RbKCsRhH6 (P3m1)

RbKCsRhH6 was modelled from K2NaRhH6 (P-3m1) by replacing 50% of the K by Rb in an ordered pattern, then replacing Na by Cs.

The geometry is from r2SCAN (our DFT code, 500 eV cutoff) under symmetry constraints. Single-point runs followed with the hybrid HSE06 (our DFT code). Values from PBEsol (our DFT code) follow a separate relaxation.

Computing times, on virtual CPUs of a shared AMD EPYC server
Method | k-points | One run
r2SCAN (our DFT code) | 5×5×4 | 39 s on 1 CPU
PBEsol (our DFT code) | 5×5×4 | 21 s on 1 CPU
r2SCAN+D3(BJ)-ATM+SOC (our DFT code) | 5×5×4 | 80 s on 1 CPU
HSE06 (our DFT code) | 3×3×3 | 44 s on 1 CPU
HISS+SOC (our DFT code) | 3×3×3 | 2.8 min on 2 CPUs
One run is the wall time to compute the 10-atom cell from scratch, at fixed geometry with those k-points, plus any analysis of its bands, orbitals and charges, which differs between methods.

The cell's proportions changed by 28% as it relaxed.

data_RbKCsRhH6
_symmetry_space_group_name_H-M 'P3m1'
_symmetry_Int_Tables_number 156
_cell_length_a 5.998
_cell_length_b 5.998
_cell_length_c 7.356
_cell_angle_alpha 90
_cell_angle_beta 90
_cell_angle_gamma 120
loop_
_atom_site_label
_atom_site_fract_x
_atom_site_fract_y
_atom_site_fract_z
H1 0.13 0.26 0.6377
H2 0.2602 0.1301 0.3683
Cs1 0 0 0.0008
Rb1 0.3333 0.6667 0.3908
K1 0.6667 0.3333 0.5871
Rh1 0 0 0.5035

At 0 K, r2SCAN finds no imaginary vibration at the zone centre.

Property | Method and value
Band gap (eV) | r2SCAN gives 2.00, HSE06 gives 2.98, PBEsol gives 1.79
Formation energy (eV/atom) | r2SCAN gives −0.365, PBEsol gives −0.332
Volume per atom (Å³) | r2SCAN gives 22.92, PBEsol gives 22.31
Mean static permittivity | r2SCAN gives 6.8, PBEsol gives 7.1
Bulk modulus (GPa) | PBEsol gives 11
Harmonic-mean electron mass (m_e) | r2SCAN gives 0.634, PBEsol gives 0.608

In r2SCAN the gap is nearly direct; the valence edge is mainly Rh d. TASK in the program GPAW has no result, as it didn't converge within the allowed steps.